Relaxed structures: MgCd2Zn2O5

In MgCd2Zn2O5, one Cd atom in 6 (site 1 of 2) was replaced by Cu, Ga or Sn. All runs used one cell of 30 atoms, in which the atoms and the lattice relaxed.

MgCd2Zn2O5 (R3m), relaxed in PBE (VASP):
{"group": "R3m", "cell": {"a": 3.387, "c": 42.527}, "sites": [["Cd", "3a", 0, 0, 0.2028], ["Cd", "3a", 0, 0, 0.7945], ["Mg", "3a", 0, 0, 0.3949], ["O", "3a", 0, 0, 0.1509], ["O", "3a", 0, 0, 0.3483], ["O", "3a", 0, 0, 0.5589], ["O", "3a", 0, 0, 0.742], ["O", "3a", 0, 0, 0.9531], ["Zn", "3a", 0, 0, 0.6052], ["Zn", "3a", 0, 0, 0.9999]]}

Cu substituting for Cd (site 1 of 2) in MgCd2Zn2O5 (R3m), 1 in 6, spin-polarized, relaxed in PBE (VASP):
30
Lattice="-5.041 -2.9105 -0.0002 -5.041 2.9104 -0.0004 1.6794 -0.9696 -14.0435" pbc="T T T"
O -5.041 -0.969 -12.073
O -1.681 -0.971 -12.073
O -3.363 1.941 -12.062
Zn -3.362 -1.935 -11.441
Zn -5.046 0.968 -11.441
Zn -1.677 0.968 -11.445
O -3.362 -1.92 -9.468
O -5.059 0.961 -9.468
O -1.665 0.961 -9.471
Cd -6.739 -0.01 -8.476
Cd -3.361 0.02 -8.476
Cd 0.015 -0.009 -8.477
O -6.887 -0.096 -6.256
O 0.165 -0.095 -6.256
O -3.361 0.191 -6.255
Cd -5.041 -0.97 -5.42
Cd -1.681 -0.97 -5.419
Cu -3.363 1.941 -5.331
O -3.36 1.94 -3.311
O -5.041 -0.97 -3.207
O -1.68 -0.97 -3.207
Mg -3.361 -1.954 -2.655
Mg -5.029 0.977 -2.655
Mg -1.691 0.976 -2.654
O -3.362 -1.949 -0.67
O -5.034 0.975 -0.67
O -1.685 0.973 -0.67
Zn -6.716 0.002 -0.021
Zn -3.36 -0.006 -0.021
Zn -0.004 0.002 -0.013

Ga substituting for Cd (site 1 of 2) in MgCd2Zn2O5 (R3m), 1 in 6, relaxed in PBE (VASP):
30
Lattice="-5.0743 -2.9291 0.0003 -5.0747 2.9299 0.0005 1.6927 -0.9773 -13.9884" pbc="T T T"
O -5.07 -0.975 -12.02
O -1.691 -0.981 -12.02
O -3.386 1.955 -12.012
Zn -3.382 -1.949 -11.396
Zn -5.077 0.975 -11.395
Zn -1.688 0.974 -11.406
O -3.382 -1.938 -9.416
O -5.087 0.969 -9.416
O -1.678 0.969 -9.425
Cd -6.778 -0.009 -8.459
Cd -3.381 0.015 -8.459
Cd 0.011 -0.006 -8.459
O -6.967 -0.117 -6.16
O 0.203 -0.117 -6.161
O -3.381 0.233 -6.161
Cd -5.073 -0.976 -5.392
Cd -1.69 -0.978 -5.392
Ga -3.382 1.953 -5.403
O -3.383 1.953 -3.456
O -5.074 -0.976 -3.169
O -1.691 -0.977 -3.169
Mg -3.383 -1.943 -2.643
Mg -5.083 0.972 -2.643
Mg -1.682 0.971 -2.643
O -3.384 -1.977 -0.674
O -5.054 0.99 -0.673
O -1.712 0.988 -0.674
Zn -6.756 0.007 -0.017
Zn -3.383 -0.012 -0.017
Zn -0.011 0.006 -0.012

Sn substituting for Cd (site 1 of 2) in MgCd2Zn2O5 (R3m), 1 in 6, relaxed in PBE (VASP):
30
Lattice="-5.0686 -2.9266 0.0005 -5.0684 2.9262 0.0009 1.6914 -0.9765 -14.3191" pbc="T T T"
Zn -5.071 -0.979 -14.302
Zn -1.688 -0.972 -14.303
Zn -3.373 1.948 -14.299
O -5.068 -0.977 -12.31
O -1.688 -0.975 -12.31
O -3.376 1.949 -12.306
Zn -3.378 -1.95 -11.696
Zn -5.068 0.974 -11.696
Zn -1.686 0.973 -11.692
O -3.379 -1.947 -9.717
O -5.072 0.973 -9.716
O -1.682 0.971 -9.713
Cd -6.759 -0.001 -8.749
Cd -3.379 0.001 -8.749
Cd 0.005 -0.003 -8.745
O -6.836 -0.046 -6.488
O 0.085 -0.049 -6.483
O -3.379 0.091 -6.489
Cd -5.068 -0.976 -5.453
Cd -1.689 -0.976 -5.453
Sn -3.374 1.948 -5.518
O -5.069 -0.975 -3.219
O -1.69 -0.975 -3.219
O -3.38 1.952 -3.18
Mg -3.38 -1.942 -2.607
Mg -5.077 0.971 -2.607
Mg -1.683 0.971 -2.608
O -3.38 -1.944 -0.627
O -5.075 0.972 -0.626
O -1.683 0.972 -0.627
